Relaxed structures: Ni2V2O7

In Ni2V2O7, every Ni atom was replaced by Mn, Fe, Co or Zn. Each began in the structure of Ni2V2O7, and the atoms and the lattice relaxed within its symmetry.

Mn2V2O7 (C2/c), spin-polarized, relaxed in PBEsol:
{"group": "C2/c", "cell": {"a": 7.471, "b": 8.303, "c": 10.212, "beta": 111.39}, "sites": [["Mn", "8f", 0.0486, 0.3218, 0.4807], ["O", "4e", 0, 0.0644, 0.75], ["O", "8f", 0.1025, 0.4855, 0.6361], ["O", "8f", 0.1489, 0.1655, 0.1171], ["O", "8f", 0.24, 0.1568, 0.6016], ["V", "8f", 0.2007, 0.0078, 0.7075]]}

Fe2V2O7 (C2/c), spin-polarized, relaxed in PBEsol:
{"group": "C2/c", "cell": {"a": 7.486, "b": 8.031, "c": 10.165, "beta": 108.78}, "sites": [["Fe", "8f", 0.1617, 0.0801, 0.978], ["O", "4e", 0, 0.3221, 0.25], ["O", "8f", 0.1094, 0.0993, 0.6037], ["O", "8f", 0.2182, 0.2756, 0.865], ["O", "8f", 0.2401, 0.4229, 0.6192], ["V", "8f", 0.2369, 0.2559, 0.2912]]}

Co2V2O7 (C2/c), spin-polarized, relaxed in PBEsol:
{"group": "C2/c", "cell": {"a": 7.471, "b": 8.053, "c": 9.991, "beta": 110.73}, "sites": [["Co", "8f", 0.1695, 0.0816, 0.976], ["O", "4e", 0, 0.328, 0.25], ["O", "8f", 0.103, 0.095, 0.6018], ["O", "8f", 0.2185, 0.2746, 0.8643], ["O", "8f", 0.2358, 0.4176, 0.6125], ["V", "8f", 0.239, 0.259, 0.2943]]}

Zn2V2O7 (C2/c), relaxed in r2SCAN:
{"group": "C2/c", "cell": {"a": 7.468, "b": 8.263, "c": 10.098, "beta": 111.6}, "sites": [["O", "4e", 0, 0.3114, 0.25], ["O", "8f", 0.1109, 0.096, 0.605], ["O", "8f", 0.2152, 0.2704, 0.8617], ["O", "8f", 0.2163, 0.4165, 0.6142], ["V", "8f", 0.2438, 0.2547, 0.2937], ["Zn", "8f", 0.1773, 0.0744, 0.9791]]}

Zn2V2O7 (C2/c), relaxed in PBEsol:
{"group": "C2/c", "cell": {"a": 7.529, "b": 8.244, "c": 10.087, "beta": 111.41}, "sites": [["O", "4e", 0, 0.3171, 0.25], ["O", "8f", 0.1112, 0.0973, 0.6042], ["O", "8f", 0.2183, 0.2703, 0.8626], ["O", "8f", 0.2261, 0.4164, 0.6172], ["V", "8f", 0.2401, 0.2565, 0.2928], ["Zn", "8f", 0.1729, 0.0759, 0.9777]]}

Zn2V2O7 (C2/c), held on the lattice of Ni2V2O7, relaxed in r2SCAN:
{"group": "C2/c", "cell": {"a": 7.523, "b": 8.085, "c": 10.131, "beta": 111.36}, "sites": [["O", "4e", 0, 0.3139, 0.25], ["O", "8f", 0.1109, 0.093, 0.607], ["O", "8f", 0.2149, 0.2707, 0.8617], ["O", "8f", 0.2165, 0.4168, 0.6147], ["V", "8f", 0.2421, 0.2567, 0.2921], ["Zn", "8f", 0.1744, 0.0745, 0.9781]]}

Zn2V2O7 (C2/c), held on the lattice of Ni2V2O7, relaxed in PBEsol:
{"group": "C2/c", "cell": {"a": 7.505, "b": 7.97, "c": 10.067, "beta": 110.82}, "sites": [["O", "4e", 0, 0.3119, 0.25], ["O", "8f", 0.1107, 0.0892, 0.6095], ["O", "8f", 0.2112, 0.2725, 0.8617], ["O", "8f", 0.2125, 0.4172, 0.6127], ["V", "8f", 0.2425, 0.2572, 0.2917], ["Zn", "8f", 0.1729, 0.0745, 0.9773]]}
